Relaxed structures: Al5P2As3

One point defect at a time was put into Al5P2As3: P vacancy (site 1 of 2); As-on-P antisite (site 1 of 2); O interstitial. The perfect cell has 40 atoms. Its lattice was held, and the atoms relaxed.

A neutral P vacancy (site 1 of 2) in Al5P2As3 (R3m), 40-atom cell, spin-polarized, relaxed in r2SCAN (VASP):
{"group": "R3m", "cell": {"a": 7.911, "c": 48.449}, "sites": [["Al", "3a", 0, 0, 0.1114], ["Al", "3a", 0, 0, 0.2998], ["Al", "3a", 0, 0, 0.4991], ["Al", "3a", 0, 0, 0.6999], ["Al", "3a", 0, 0, 0.8986], ["Al", "9b", 0, 0.5, 0.497], ["Al", "9b", 0.0015, 0.5007, 0.9004], ["Al", "9b", 0.0028, 0.5014, 0.1008], ["Al", "9b", 0.0053, 0.5026, 0.7014], ["Al", "9b", 0.1673, 0.3347, 0.6315], ["As", "3a", 0, 0, 0.3514], ["As", "3a", 0, 0, 0.55], ["As", "3a", 0, 0, 0.7505], ["As", "9b", 0.013, 0.5065, 0.7525], ["As", "9b", 0.1672, 0.3345, 0.6824], ["As", "9b", 0.1688, 0.3377, 0.8814], ["P", "3a", 0, 0, 0.9483], ["P", "9b", 0.0019, 0.5009, 0.9496], ["P", "9b", 0.0022, 0.5011, 0.1497]]}

A neutral P vacancy (site 1 of 2) in Al5P2As3 (R3m), 40-atom cell, spin-polarized, relaxed in PBE (VASP):
{"group": "R3m", "cell": {"a": 7.977, "c": 48.854}, "sites": [["Al", "3a", 0, 0, 0.0009], ["Al", "3a", 0, 0, 0.2003], ["Al", "3a", 0, 0, 0.388], ["Al", "3a", 0, 0, 0.6013], ["Al", "3a", 0, 0, 0.8001], ["Al", "9b", 0.0003, 0.5002, 0.0032], ["Al", "9b", 0.0014, 0.5007, 0.2019], ["Al", "9b", 0.1675, 0.335, 0.9329], ["Al", "9b", 0.1682, 0.3364, 0.7324], ["Al", "9b", 0.1695, 0.3389, 0.1319], ["As", "3a", 0, 0, 0.1486], ["As", "3a", 0, 0, 0.7494], ["As", "3a", 0, 0, 0.95], ["As", "9b", 0.0011, 0.5006, 0.151], ["As", "9b", 0.0043, 0.5022, 0.952], ["As", "9b", 0.1737, 0.3475, 0.0806], ["P", "3a", 0, 0, 0.5518], ["P", "9b", 0.1676, 0.3353, 0.8837], ["P", "9b", 0.1677, 0.3354, 0.6837]]}

A neutral As-on-P antisite (site 1 of 2) in Al5P2As3 (R3m), 40-atom cell, relaxed in r2SCAN (VASP):
{"group": "R3m", "cell": {"a": 7.911, "c": 48.449}, "sites": [["Al", "3a", 0, 0, 0.1001], ["Al", "3a", 0, 0, 0.2982], ["Al", "3a", 0, 0, 0.4993], ["Al", "3a", 0, 0, 0.7001], ["Al", "3a", 0, 0, 0.9015], ["Al", "9b", 0.0005, 0.5003, 0.2986], ["Al", "9b", 0.0065, 0.5032, 0.4997], ["Al", "9b", 0.1668, 0.3336, 0.2341], ["Al", "9b", 0.1668, 0.3336, 0.4348], ["Al", "9b", 0.1672, 0.3344, 0.0331], ["As", "3a", 0, 0, 0.1504], ["As", "3a", 0, 0, 0.3488], ["As", "3a", 0, 0, 0.5499], ["As", "3a", 0, 0, 0.7507], ["As", "9b", 0.0003, 0.5002, 0.3492], ["As", "9b", 0.0014, 0.5007, 0.5503], ["As", "9b", 0.1676, 0.3351, 0.0836], ["P", "3a", 0, 0, 0.9502], ["P", "9b", 0.0002, 0.5001, 0.1505], ["P", "9b", 0.1668, 0.3337, 0.283]]}

A neutral As-on-P antisite (site 1 of 2) in Al5P2As3 (R3m), 40-atom cell, relaxed in PBE (VASP):
{"group": "R3m", "cell": {"a": 7.977, "c": 48.854}, "sites": [["Al", "3a", 0, 0, 0.0007], ["Al", "3a", 0, 0, 0.2019], ["Al", "3a", 0, 0, 0.3999], ["Al", "3a", 0, 0, 0.5984], ["Al", "3a", 0, 0, 0.7999], ["Al", "9b", 0.0002, 0.5001, 0.5991], ["Al", "9b", 0.0003, 0.5002, 0.3984], ["Al", "9b", 0.0011, 0.5006, 0.8003], ["Al", "9b", 0.1669, 0.3339, 0.5349], ["Al", "9b", 0.1702, 0.3404, 0.3337], ["As", "3a", 0, 0, 0.1514], ["As", "3a", 0, 0, 0.3496], ["As", "3a", 0, 0, 0.7493], ["As", "3a", 0, 0, 0.9501], ["As", "9b", 0.002, 0.501, 0.7497], ["As", "9b", 0.1668, 0.3337, 0.4842], ["As", "9b", 0.1674, 0.3348, 0.283], ["P", "3a", 0, 0, 0.5498], ["P", "9b", 0.0004, 0.5002, 0.5503], ["P", "9b", 0.1668, 0.3336, 0.6828]]}

A neutral O interstitial in Al5P2As3 (R3m), 40-atom cell, relaxed in r2SCAN (VASP):
41
Lattice="7.9114 0 0 3.9557 6.8515 0 -3.9557 -2.2838 16.1498" pbc="T T T"
Al 6.057 3.287 0.027
O 4.657 5.71 0.538
P 7.984 2.162 0.771
P 3.965 2.324 0.756
P 9.638 5.686 0.773
P 6.196 5.467 0.909
Al 7.95 2.194 3.144
Al 3.975 2.27 3.126
Al 9.912 5.691 3.127
Al 6.093 5.612 3.265
As 2.03 1.084 3.993
As 5.941 1.116 3.98
As 4.001 4.559 3.959
As 8.038 4.453 4.073
Al 1.989 1.119 6.443
Al 5.93 1.126 6.432
Al 3.962 4.554 6.419
Al 7.948 4.518 6.501
As -0.006 -0.012 7.265
As 3.962 -0.027 7.285
As 2.016 3.391 7.317
As 5.931 3.407 7.287
Al -0.042 0.006 9.716
Al 3.926 0.002 9.735
Al 5.908 3.423 9.741
Al 1.966 3.418 9.76
P 1.929 -1.13 10.446
P -2.014 -1.14 10.479
P -0.023 2.282 10.489
P 3.938 2.28 10.504
Al -2.056 -1.115 12.846
Al 1.882 -1.094 12.802
Al -0.049 2.305 12.864
Al 3.911 2.3 12.87
As 7.797 4.611 13.635
As 1.934 1.167 13.725
As 5.89 1.16 13.705
As 3.875 4.599 13.685
Al 3.576 -2.265 16.055
Al -0.105 -2.217 16.134
Al 5.922 1.146 16.148

A neutral O interstitial in Al5P2As3 (R3m), 40-atom cell, relaxed in PBE (VASP):
41
Lattice="7.9766 0 0 3.9883 6.9079 0 -3.9883 -2.3026 16.2847" pbc="T T T"
Al 6.104 3.313 0.029
Al 9.959 3.458 0.001
O 4.701 5.757 0.537
P 8.048 2.185 0.776
P 3.996 2.341 0.76
P 9.725 5.733 0.777
P 6.254 5.509 0.916
Al 4.006 2.288 3.145
Al 9.994 5.739 3.147
Al 8.013 2.213 3.163
Al 6.145 5.657 3.289
As 2.045 1.093 4.024
As 5.987 1.126 4.011
As 4.034 4.596 3.991
As 8.108 4.488 4.106
Al 2.004 1.128 6.497
Al 5.978 1.136 6.486
Al 3.994 4.591 6.474
Al 8.014 4.555 6.558
As -0.007 -0.012 7.329
As 3.993 -0.027 7.35
As 2.033 3.419 7.384
As 5.979 3.435 7.352
Al -0.043 0.007 9.803
Al 3.958 0.002 9.823
Al 5.956 3.451 9.83
Al 1.982 3.446 9.85
P 1.944 -1.139 10.533
P -2.031 -1.149 10.568
P -0.024 2.301 10.578
P 3.97 2.298 10.593
Al -2.073 -1.124 12.95
Al 1.894 -1.102 12.903
Al -0.05 2.325 12.967
Al 3.942 2.318 12.974
As 7.858 4.652 13.745
As 1.948 1.176 13.838
As 5.939 1.169 13.821
As 3.906 4.635 13.8
Al 3.61 -2.278 16.19
Al -0.098 -2.237 16.272
